Relaxed structures: LiPt6Cd

In LiPt6Cd, one Cd atom in 4 was replaced by Ni or Ag. All runs used one cell of 32 atoms, in which the atoms and the lattice relaxed.

Ni substituting for Cd in LiPt6Cd (P4/mmm), 1 in 4, spin-polarized, relaxed in PBEsol:
{"group": "I4/mmm", "cell": {"a": 7.764, "c": 15.565}, "sites": [["Cd", "2b", 0, 0, 0.5], ["Cd", "4c", 0, 0.5, 0], ["Li", "4d", 0, 0.5, 0.25], ["Li", "4e", 0, 0, 0.2511], ["Ni", "2a", 0, 0, 0], ["Pt", "8f", 0.25, 0.25, 0.25], ["Pt", "8h", 0.2428, 0.2428, 0], ["Pt", "16n", 0, 0.2446, 0.1285], ["Pt", "16n", 0, 0.2513, 0.3698]]}

Ag substituting for Cd in LiPt6Cd (P4/mmm), 1 in 4, relaxed in PBEsol:
{"group": "I4/mmm", "cell": {"a": 7.799, "c": 15.602}, "sites": [["Ag", "2a", 0, 0, 0], ["Cd", "2b", 0, 0, 0.5], ["Cd", "4c", 0, 0.5, 0], ["Li", "4d", 0, 0.5, 0.25], ["Li", "4e", 0, 0, 0.2502], ["Pt", "8f", 0.25, 0.25, 0.25], ["Pt", "8h", 0.2491, 0.2491, 0], ["Pt", "16n", 0, 0.2489, 0.1303], ["Pt", "16n", 0, 0.2505, 0.3693]]}
